Relaxed structures: Sr2RuNbO6

A uniaxial stress strained Sr2RuNbO6 along [001]. Positive strain is tensile. The atoms and the rest of the lattice relaxed, so that the only stress is the imposed one.

Sr2RuNbO6 (P4/mmm), -2% uniaxial strain along [001], spin-polarized, relaxed in PBEsol (VASP):
{"group": "P4/mmm", "cell": {"a": 5.624, "c": 3.891}, "sites": [["Nb", "1a", 0, 0, 0], ["O", "1b", 0, 0, 0.5], ["O", "1d", 0.5, 0.5, 0.5], ["O", "4j", 0.2464, 0.2464, 0], ["Ru", "1c", 0.5, 0.5, 0], ["Sr", "2e", 0, 0.5, 0.5]]}

Sr2RuNbO6 (P4/mmm), -1% uniaxial strain along [001], spin-polarized, relaxed in PBEsol (VASP):
{"group": "P4/mmm", "cell": {"a": 5.612, "c": 3.931}, "sites": [["Nb", "1a", 0, 0, 0], ["O", "1b", 0, 0, 0.5], ["O", "1d", 0.5, 0.5, 0.5], ["O", "4j", 0.2465, 0.2465, 0], ["Ru", "1c", 0.5, 0.5, 0], ["Sr", "2e", 0, 0.5, 0.5]]}

Sr2RuNbO6 (P4/mmm), +1% uniaxial strain along [001], spin-polarized, relaxed in PBEsol (VASP):
{"group": "P4/mmm", "cell": {"a": 5.583, "c": 4.011}, "sites": [["Nb", "1a", 0, 0, 0], ["O", "1b", 0, 0, 0.5], ["O", "1d", 0.5, 0.5, 0.5], ["O", "4j", 0.247, 0.247, 0], ["Ru", "1c", 0.5, 0.5, 0], ["Sr", "2e", 0, 0.5, 0.5]]}

Sr2RuNbO6 (P4/mmm), +2% uniaxial strain along [001], spin-polarized, relaxed in PBEsol (VASP):
{"group": "P4/mmm", "cell": {"a": 5.57, "c": 4.05}, "sites": [["Nb", "1a", 0, 0, 0], ["O", "1b", 0, 0, 0.5], ["O", "1d", 0.5, 0.5, 0.5], ["O", "4j", 0.2472, 0.2472, 0], ["Ru", "1c", 0.5, 0.5, 0], ["Sr", "2e", 0, 0.5, 0.5]]}

Sr2RuNbO6 (P4/mmm), +2% uniaxial strain along [001], other dimensions held, spin-polarized, relaxed in PBEsol (VASP):
{"group": "P4/mmm", "cell": {"a": 5.597, "c": 4.05}, "sites": [["Nb", "1a", 0, 0, 0], ["O", "1b", 0, 0, 0.5], ["O", "1d", 0.5, 0.5, 0.5], ["O", "4j", 0.2469, 0.2469, 0], ["Ru", "1c", 0.5, 0.5, 0], ["Sr", "2e", 0, 0.5, 0.5]]}
